Computed properties of CrAsCl (P3m1)

The starting structure is that of CrTe2 (P-3m1), with Te replaced by equal parts of As and Cl in one ordered arrangement.

How was it computed?
rev-vdW-DF2: plane-wave DFT (VASP), gave the structure
r2SCAN+rVV10: meta-GGA DFT (VASP), at the rev-vdW-DF2 geometry
LDA: all-electron DFT (FLEUR), at the rev-vdW-DF2 geometry

Computing times, on virtual CPUs of a shared server
Method | k-points | One run
rev-vdW-DF2 (VASP) | 14×14×6 | not given
LDA (FLEUR) | 14×14×6 | 7.9 min on 2 CPUs
r2SCAN+rVV10 (VASP) | 14×14×6 | not given
One run is the wall time to compute the 3-atom cell from scratch, at fixed geometry with those k-points, plus any analysis of its bands, orbitals and charges, which differs between methods.

A machine-learned potential finds that this structure, once disturbed, distorts and gains at least 41 meV per atom. The density of states is a broadened average over interpolated bands, and can be 20% or more from the value at the Fermi level itself. Bulk CrAsCl was computed with parallel spins. At its relaxed geometry under rev-vdW-DF2, the lower of two antiparallel starts ends about 130 meV per magnetic atom lower, so the moment, gap and stability given are not the ground state's.

What does the calculation predict?
Property | Method and value
Formation energy (eV/atom) | rev-vdW-DF2 gives −0.291
Spin moment per atom (μB) | rev-vdW-DF2 gives 1.05, r2SCAN+rVV10 gives 1.19, LDA gives 0.97
Volume per atom (Å³) | rev-vdW-DF2 gives 19.85
Density of states at E_F (states/eV per atom) | rev-vdW-DF2 gives 1.28, r2SCAN+rVV10 gives 0.74, LDA gives 1.44

It has no band gap in rev-vdW-DF2, and the states at the Fermi level are mainly Cr d. Local-orbital LDA in the program CP2K disagrees on the volume per atom, giving 18.24 Å³.

Where are the atoms?
data_CrAsCl
_symmetry_space_group_name_H-M 'P3m1'
_symmetry_Int_Tables_number 156
_cell_length_a 3.299
_cell_length_b 3.299
_cell_length_c 6.319
_cell_angle_alpha 90
_cell_angle_beta 90
_cell_angle_gamma 120
loop_
_atom_site_label
_atom_site_fract_x
_atom_site_fract_y
_atom_site_fract_z
Cl1 0.6667 0.3333 0.7495
Cr1 0 0 0.5087
As1 0.3333 0.6667 0.2419